MnPd4CuGa2 (P4/mmm)

The starting structure is a calculated one from the Open Quantum Materials Database.

PBEsol: plane-wave DFT (VASP), gave the structure
PET-OMat-S: machine-learned potential, relaxed for itself
r2SCAN: meta-GGA DFT (GPAW), at the PBEsol geometry

Computing times, on virtual CPUs of a shared Intel Xeon server
Method | k-points | One run
PBEsol (VASP) | 5×5×5 | not given
r2SCAN (GPAW) | 5×5×5 | 39 min on 8 CPUs
v2-sregTM (VASP) | 5×5×5 | not given
PET-OMat-S | n/a | under 1 s on 1 CPU
PBEsol+DMFT (w2dynamics) | 10×10×8 | not given
One run is the wall time to compute the 16-atom cell from scratch, at fixed geometry with those k-points, plus any analysis of its bands, orbitals and charges, which differs between methods. DMFT's k-points and times are for primitive cells, which can have fewer atoms, and one run covers its bands and all the iterations of its loop.

A machine-learned potential finds that this structure, once disturbed, distorts and gains at least 6 meV per atom. The formation energy's elemental references include antiferromagnetic fcc Mn. The density of states is a broadened average over interpolated bands, and can be 20% or more from the value at the Fermi level itself. Bulk MnPd4CuGa2 was computed with one antiparallel order, which can lower its symmetry. At its relaxed geometry under PBEsol, the parallel order ends about 30 meV per magnetic atom higher, and no other order was tried. The k-mesh alone can make changes of about 3% in the density of states, so its trend here is hardly resolved.

The crystal is tetragonal (P4/mmm). Its 16-atom cell in POSCAR format:
MnPd4CuGa2
1.0
-4.4258 -4.4258 0
-4.4258 4.4258 0
-4.4258 0 -5.656
Mn Cu Ga Pd
2 2 4 8
Direct
0 0 0
0.5 0.5 0
0.75 0.25 0.5
0.25 0.75 0.5
0.25 0.25 0.5
0.5 0 0
0.75 0.75 0.5
0 0.5 0
0.8752 0.3752 0.7496
0.1248 0.6248 0.2504
0.8752 0.8752 0.7496
0.1248 0.1248 0.2504
0.3752 0.8752 0.7496
0.6248 0.1248 0.2504
0.3752 0.3752 0.7496
0.6248 0.6248 0.2504

At 0 K, PET-OMat-S finds almost no stiffness against one strain.

Method | Formation energy (eV/atom) | Volume per atom (Å³) | Density of states within 0.4 eV of E_F (states/eV per atom)
PBEsol | −0.461 | 13.85 | 0.40
PET-OMat-S | −0.469 | 14.49 | n/a
r2SCAN | n/a | n/a | 0.35

It has no band gap in PBEsol. Dynamical mean-field theory (PBEsol+DMFT in w2dynamics; U = 6 eV and J = 0.76 eV on Mn d; U = 5.1 eV and J = 0.7 eV on Pd d) describes the paramagnet at 600 K. Such results depend on U and J. The paramagnet is a metal whose carriers scatter strongly off the large moments of Mn, so no mass enhancement is given. It has unscreened d moments of up to 3.9 μB.